Crystal record: MgZn5O6 (C2/m)

The starting structure is that of ZnO (Fm-3m), with 1/6 of the Zn replaced by Mg in one ordered arrangement.

Method
The geometry is from HSE06 (420 eV cutoff) under symmetry constraints. Values from r2SCAN, the machine-learned potential MACE-MPA-0 and r2SCAN+D4 follow a separate relaxation.

Computing times, on virtual CPUs of a shared AMD EPYC server
Method | k-points | One run
HSE06 | 8×4×8 | 72 s on 4 CPUs
r2SCAN | 8×4×8 | 59 s on 1 CPU
r2SCAN+D4 | 8×4×8 | 46 s on 1 CPU
HISS | 5×2×5 | 78 s on 1 CPU
MACE-MPA-0 | n/a | under 1 s on 1 CPU
One run is the wall time to compute the 12-atom cell from scratch, at fixed geometry with those k-points, plus any analysis of its bands, orbitals and charges, which differs between methods.

Structure
The crystal is monoclinic, C2/m (No. 12), with a = 13.131 Å, b = 3.017 Å, c = 6.028 Å, β = 103.3°. Its sites are O 4i (0.3346, 0, 0.417), 4i (0, 0, 0.255), 4i (2/3, 0, 0.084); Mg 2d (0, 1/2, 1/2); Zn 4i (0.1674, 0, 0.334), 2b (0, 1/2, 0), 4i (0.1664, 0, 0.833). Mg has 6 O at 2.11 Å; Zn has 6 O at 2.13 to 2.15 Å.

Properties
Property | HSE06 | r2SCAN | MACE-MPA-0 | r2SCAN+D4
Band gap (eV) | 3.11 | 1.97 | n/a | 2.01
Formation energy (eV/atom) | −1.642 | −1.771 | −1.667 | n/a
Volume per atom (Å³) | 9.69 | 9.65 | 10.10 | 9.57
Bulk modulus (GPa) | n/a | n/a | 176 | n/a
Harmonic-mean electron mass (m_e) | n/a | 0.241 | n/a | 0.244
Shear modulus (GPa) | n/a | n/a | 69 | n/a

In HSE06 the gap is nearly direct. The force field rigid-ion Morse disagrees on the shear modulus, giving 111 GPa. The hybrid HISS in a DFT program disagrees on the band gap, giving 4.18 eV.

Experiment
A sample of this composition has been made, with a cell that fits P63mc (Farmer et al., 2023).

Stability
At 0 K, PBEsol in a DFT program finds no imaginary vibration at the zone centre.